Relaxed structures: WSTe

In WSTe, one S atom in 16 was replaced by Cl, As or Br. All runs used one cell of 48 atoms, in which the atoms and the lattice relaxed.

WSTe (F-43m), relaxed in r2SCAN+D3(BJ)-ATM (doubtful: the cell's symmetry or starting geometry may have kept it from a lower structure):
{"group": "F-43m", "cell": {"a": 10.227}, "sites": [["S", "16e", 0.1294, 0.1294, 0.8706], ["Te", "16e", 0.1285, 0.1285, 0.3715], ["W", "16e", 0.0975, 0.0975, 0.0975]]}

WSTe (F-43m), relaxed in HSE12s (doubtful: the cell's symmetry or starting geometry may have kept it from a lower structure):
{"group": "F-43m", "cell": {"a": 10.219}, "sites": [["S", "16e", 0.129, 0.129, 0.871], ["Te", "16e", 0.1302, 0.1302, 0.3698], ["W", "16e", 0.0966, 0.0966, 0.0966]]}

Cl substituting for S in WSTe (F-43m), 1 in 16, relaxed in r2SCAN (doubtful: the cells may differ in a second way, such as a distortion that only some of them made, so their differences needn't come from the stated change):
{"group": "R3m", "cell": {"a": 14.467, "c": 17.97}, "sites": [["Cl", "3a", 0, 0, 0.365], ["S", "9b", 0.0004, 0.5002, 0.3705], ["S", "9b", 0.0856, 0.1711, 0.543], ["S", "9b", 0.1638, 0.0819, 0.2104], ["S", "18c", 0.0854, 0.4139, 0.5438], ["Te", "3a", 0, 0, 0.8725], ["Te", "9b", 0.0855, 0.171, 0.0436], ["Te", "9b", 0.1603, 0.0802, 0.7104], ["Te", "9b", 0.1677, 0.3354, 0.2038], ["Te", "18c", 0.085, 0.4138, 0.0437], ["W", "3a", 0, 0, 0.5962], ["W", "9b", 0.0019, 0.5009, 0.5983], ["W", "9b", 0.1021, 0.2041, 0.8012], ["W", "9b", 0.1285, 0.0642, 0.466], ["W", "18c", 0.1019, 0.3973, 0.8]]}

Cl substituting for S in WSTe (F-43m), 1 in 16, relaxed in PBEsol:
{"group": "R3m", "cell": {"a": 14.319, "c": 17.67}, "sites": [["Cl", "3a", 0, 0, 0.3649], ["S", "9b", 0.0004, 0.5002, 0.3704], ["S", "9b", 0.0866, 0.1733, 0.5432], ["S", "9b", 0.1599, 0.0799, 0.2103], ["S", "18c", 0.0871, 0.4131, 0.5438], ["Te", "3a", 0, 0, 0.8735], ["Te", "9b", 0.085, 0.1701, 0.0428], ["Te", "9b", 0.1621, 0.081, 0.7095], ["Te", "9b", 0.1679, 0.3358, 0.2051], ["Te", "18c", 0.0841, 0.4143, 0.0429], ["W", "3a", 0, 0, 0.597], ["W", "9b", 0.0006, 0.5003, 0.5983], ["W", "9b", 0.1011, 0.2022, 0.8013], ["W", "9b", 0.1297, 0.0648, 0.4659], ["W", "18c", 0.1012, 0.3985, 0.8008]]}

Cl substituting for S in WSTe (F-43m), 1 in 16, relaxed in r2SCAN+D3(BJ)-ATM (doubtful: the cells may differ in a second way, such as a distortion that only some of them made, so their differences needn't come from the stated change):
{"group": "R3m", "cell": {"a": 14.411, "c": 17.836}, "sites": [["Cl", "3a", 0, 0, 0.3648], ["S", "9b", 0.0861, 0.1721, 0.5432], ["S", "9b", 0.1633, 0.0817, 0.2105], ["S", "9b", 0.1667, 0.3334, 0.7028], ["S", "18c", 0.0861, 0.4139, 0.5442], ["Te", "3a", 0, 0, 0.8719], ["Te", "9b", 0.0851, 0.1703, 0.0437], ["Te", "9b", 0.1617, 0.0808, 0.7099], ["Te", "9b", 0.1677, 0.3355, 0.2044], ["Te", "18c", 0.0846, 0.4144, 0.0434], ["W", "3a", 0, 0, 0.5969], ["W", "9b", 0.0017, 0.5009, 0.5989], ["W", "9b", 0.1021, 0.2041, 0.8005], ["W", "9b", 0.129, 0.0645, 0.4664], ["W", "18c", 0.1013, 0.3971, 0.7999]]}

Cl substituting for S in WSTe (F-43m), 1 in 16, relaxed in HSE06 (doubtful: the cells may differ in a second way, such as a distortion that only some of them made, so their differences needn't come from the stated change):
{"group": "R3m", "cell": {"a": 14.441, "c": 17.843}, "sites": [["Cl", "3a", 0, 0, 0.3658], ["S", "9b", 0.085, 0.1701, 0.5451], ["S", "9b", 0.1689, 0.3378, 0.7029], ["S", "9b", 0.1705, 0.0853, 0.2069], ["S", "18c", 0.0847, 0.4097, 0.5452], ["Te", "3a", 0, 0, 0.8659], ["Te", "9b", 0.086, 0.1719, 0.0439], ["Te", "9b", 0.1626, 0.0813, 0.7114], ["Te", "9b", 0.1692, 0.3383, 0.2047], ["Te", "18c", 0.0886, 0.4168, 0.0433], ["W", "3a", 0, 0, 0.6001], ["W", "9b", 0.007, 0.5035, 0.5974], ["W", "9b", 0.1051, 0.2102, 0.8025], ["W", "9b", 0.1273, 0.0637, 0.4669], ["W", "18c", 0.096, 0.3931, 0.7987]]}

As substituting for S in WSTe (F-43m), 1 in 16, relaxed in r2SCAN (doubtful: the cells may differ in a second way, such as a distortion that only some of them made, so their differences needn't come from the stated change):
{"group": "R3m", "cell": {"a": 14.602, "c": 17.757}, "sites": [["As", "3a", 0, 0, 0.3668], ["S", "9b", 0.0001, 0.5, 0.3765], ["S", "9b", 0.087, 0.1741, 0.5401], ["S", "9b", 0.1597, 0.0799, 0.2073], ["S", "18c", 0.0877, 0.4124, 0.5411], ["Te", "3a", 0, 0, 0.8745], ["Te", "9b", 0.0019, 0.5009, 0.8749], ["Te", "9b", 0.0876, 0.1752, 0.0424], ["Te", "9b", 0.1588, 0.0794, 0.7089], ["Te", "18c", 0.0872, 0.4127, 0.0416], ["W", "3a", 0, 0, 0.5924], ["W", "9b", 0.0008, 0.5004, 0.5928], ["W", "9b", 0.1002, 0.2004, 0.8037], ["W", "9b", 0.1349, 0.0675, 0.4698], ["W", "18c", 0.0996, 0.3989, 0.8034]]}

As substituting for S in WSTe (F-43m), 1 in 16, relaxed in PBEsol:
{"group": "R3m", "cell": {"a": 14.391, "c": 17.545}, "sites": [["As", "3a", 0, 0, 0.3634], ["S", "9b", 0.0006, 0.5003, 0.3704], ["S", "9b", 0.088, 0.176, 0.5405], ["S", "9b", 0.1605, 0.0803, 0.2116], ["S", "18c", 0.088, 0.4141, 0.5431], ["Te", "3a", 0, 0, 0.8741], ["Te", "9b", 0.003, 0.5015, 0.8738], ["Te", "9b", 0.0856, 0.1713, 0.044], ["Te", "9b", 0.1604, 0.0802, 0.7079], ["Te", "18c", 0.0845, 0.4132, 0.0424], ["W", "3a", 0, 0, 0.5932], ["W", "9b", 0.0012, 0.5006, 0.5983], ["W", "9b", 0.1005, 0.2011, 0.8007], ["W", "9b", 0.1353, 0.0676, 0.4686], ["W", "18c", 0.1018, 0.3984, 0.8015]]}

As substituting for S in WSTe (F-43m), 1 in 16, relaxed in r2SCAN+D3(BJ)-ATM (doubtful: the cells may differ in a second way, such as a distortion that only some of them made, so their differences needn't come from the stated change):
{"group": "R3m", "cell": {"a": 14.509, "c": 17.67}, "sites": [["As", "3a", 0, 0, 0.3661], ["S", "9b", 0.0876, 0.1751, 0.5405], ["S", "9b", 0.1589, 0.0794, 0.2077], ["S", "9b", 0.1667, 0.3334, 0.7087], ["S", "18c", 0.0881, 0.412, 0.5414], ["Te", "3a", 0, 0, 0.8748], ["Te", "9b", 0.0019, 0.501, 0.8755], ["Te", "9b", 0.087, 0.174, 0.0422], ["Te", "9b", 0.1599, 0.0799, 0.7086], ["Te", "18c", 0.0867, 0.4132, 0.0414], ["W", "3a", 0, 0, 0.5929], ["W", "9b", 0.0008, 0.5004, 0.5934], ["W", "9b", 0.1001, 0.2001, 0.8035], ["W", "9b", 0.1352, 0.0676, 0.4698], ["W", "18c", 0.0995, 0.3991, 0.8033]]}

As substituting for S in WSTe (F-43m), 1 in 16, relaxed in HSE06 (doubtful: the cells may differ in a second way, such as a distortion that only some of them made, so their differences needn't come from the stated change):
{"group": "R3m", "cell": {"a": 14.49, "c": 17.762}, "sites": [["As", "3a", 0, 0, 0.3672], ["S", "9b", 0.0004, 0.5002, 0.3776], ["S", "9b", 0.0877, 0.1754, 0.5398], ["S", "9b", 0.1578, 0.0789, 0.2065], ["S", "18c", 0.0882, 0.4119, 0.5405], ["Te", "3a", 0, 0, 0.8758], ["Te", "9b", 0.0015, 0.5008, 0.8758], ["Te", "9b", 0.0883, 0.1766, 0.0422], ["Te", "9b", 0.1576, 0.0788, 0.7088], ["Te", "18c", 0.0884, 0.4127, 0.0417], ["W", "3a", 0, 0, 0.591], ["W", "9b", 0.0002, 0.5001, 0.5912], ["W", "9b", 0.0998, 0.1996, 0.8043], ["W", "9b", 0.1353, 0.0676, 0.4703], ["W", "18c", 0.0994, 0.3994, 0.8039]]}

Br substituting for S in WSTe (F-43m), 1 in 16, relaxed in r2SCAN (doubtful: the cells may differ in a second way, such as a distortion that only some of them made, so their differences needn't come from the stated change):
{"group": "R3m", "cell": {"a": 14.493, "c": 17.978}, "sites": [["Br", "3a", 0, 0, 0.3577], ["S", "9b", 0.0001, 0.5, 0.3704], ["S", "9b", 0.0855, 0.171, 0.543], ["S", "9b", 0.1655, 0.0828, 0.21], ["S", "18c", 0.0856, 0.414, 0.5441], ["Te", "3a", 0, 0, 0.872], ["Te", "9b", 0.0856, 0.1713, 0.0441], ["Te", "9b", 0.1604, 0.0802, 0.7105], ["Te", "9b", 0.1676, 0.3351, 0.2042], ["Te", "18c", 0.0846, 0.4131, 0.044], ["W", "3a", 0, 0, 0.5965], ["W", "9b", 0.0028, 0.5014, 0.5985], ["W", "9b", 0.1023, 0.2046, 0.8011], ["W", "9b", 0.1294, 0.0647, 0.4668], ["W", "18c", 0.101, 0.3962, 0.7999]]}

Br substituting for S in WSTe (F-43m), 1 in 16, relaxed in PBEsol:
{"group": "R3m", "cell": {"a": 14.337, "c": 17.679}, "sites": [["Br", "3a", 0, 0, 0.357], ["S", "9b", 0.0006, 0.5003, 0.3704], ["S", "9b", 0.0866, 0.1731, 0.5432], ["S", "9b", 0.1607, 0.0803, 0.2102], ["S", "18c", 0.0871, 0.4133, 0.5439], ["Te", "3a", 0, 0, 0.8735], ["Te", "9b", 0.0851, 0.1703, 0.0431], ["Te", "9b", 0.1618, 0.0809, 0.7097], ["Te", "9b", 0.1676, 0.3352, 0.2054], ["Te", "18c", 0.0836, 0.4136, 0.0432], ["W", "3a", 0, 0, 0.597], ["W", "9b", 0.0009, 0.5004, 0.5985], ["W", "9b", 0.1011, 0.2022, 0.8014], ["W", "9b", 0.1305, 0.0653, 0.4664], ["W", "18c", 0.1011, 0.3981, 0.8009]]}

Br substituting for S in WSTe (F-43m), 1 in 16, relaxed in r2SCAN+D3(BJ)-ATM (doubtful: the cells may differ in a second way, such as a distortion that only some of them made, so their differences needn't come from the stated change):
{"group": "R3m", "cell": {"a": 14.429, "c": 17.847}, "sites": [["Br", "3a", 0, 0, 0.3572], ["S", "9b", 0.086, 0.1719, 0.5434], ["S", "9b", 0.1649, 0.0824, 0.21], ["S", "9b", 0.1667, 0.3335, 0.7029], ["S", "18c", 0.0861, 0.4136, 0.5444], ["Te", "3a", 0, 0, 0.872], ["Te", "9b", 0.0852, 0.1703, 0.044], ["Te", "9b", 0.1615, 0.0808, 0.7103], ["Te", "9b", 0.1676, 0.3351, 0.2047], ["Te", "18c", 0.0843, 0.4138, 0.0437], ["W", "3a", 0, 0, 0.5971], ["W", "9b", 0.0027, 0.5014, 0.599], ["W", "9b", 0.1022, 0.2045, 0.8009], ["W", "9b", 0.1297, 0.0648, 0.4669], ["W", "18c", 0.1006, 0.3963, 0.7998]]}

Br substituting for S in WSTe (F-43m), 1 in 16, relaxed in HSE12s (doubtful: the cells may differ in a second way, such as a distortion that only some of them made, so their differences needn't come from the stated change):
{"group": "R3m", "cell": {"a": 14.482, "c": 17.735}, "sites": [["Br", "3a", 0, 0, 0.3579], ["S", "9b", 0.0855, 0.1711, 0.5436], ["S", "9b", 0.1687, 0.3375, 0.7029], ["S", "9b", 0.1724, 0.0862, 0.2079], ["S", "18c", 0.0857, 0.4112, 0.5455], ["Te", "3a", 0, 0, 0.8667], ["Te", "9b", 0.0861, 0.1721, 0.0456], ["Te", "9b", 0.1614, 0.0807, 0.7101], ["Te", "9b", 0.1688, 0.3377, 0.2043], ["Te", "18c", 0.0871, 0.4149, 0.0435], ["W", "3a", 0, 0, 0.5978], ["W", "9b", 0.0082, 0.5041, 0.5983], ["W", "9b", 0.1047, 0.2095, 0.8022], ["W", "9b", 0.1282, 0.0641, 0.4678], ["W", "18c", 0.0961, 0.3917, 0.7993]]}

Br substituting for S in WSTe (F-43m), 1 in 16, relaxed in HSE06 (doubtful: the cells may differ in a second way, such as a distortion that only some of them made, so their differences needn't come from the stated change):
{"group": "R3m", "cell": {"a": 14.483, "c": 17.786}, "sites": [["Br", "3a", 0, 0, 0.3571], ["S", "9b", 0.085, 0.17, 0.5443], ["S", "9b", 0.1689, 0.3378, 0.7029], ["S", "9b", 0.1717, 0.0859, 0.2074], ["S", "18c", 0.0855, 0.4106, 0.5457], ["Te", "3a", 0, 0, 0.8659], ["Te", "9b", 0.0863, 0.1726, 0.0452], ["Te", "9b", 0.1621, 0.0811, 0.7107], ["Te", "9b", 0.1692, 0.3383, 0.2048], ["Te", "18c", 0.0874, 0.4158, 0.0435], ["W", "3a", 0, 0, 0.5992], ["W", "9b", 0.0074, 0.5037, 0.5982], ["W", "9b", 0.105, 0.2099, 0.8024], ["W", "9b", 0.1281, 0.064, 0.4667], ["W", "18c", 0.0957, 0.3921, 0.7992]]}
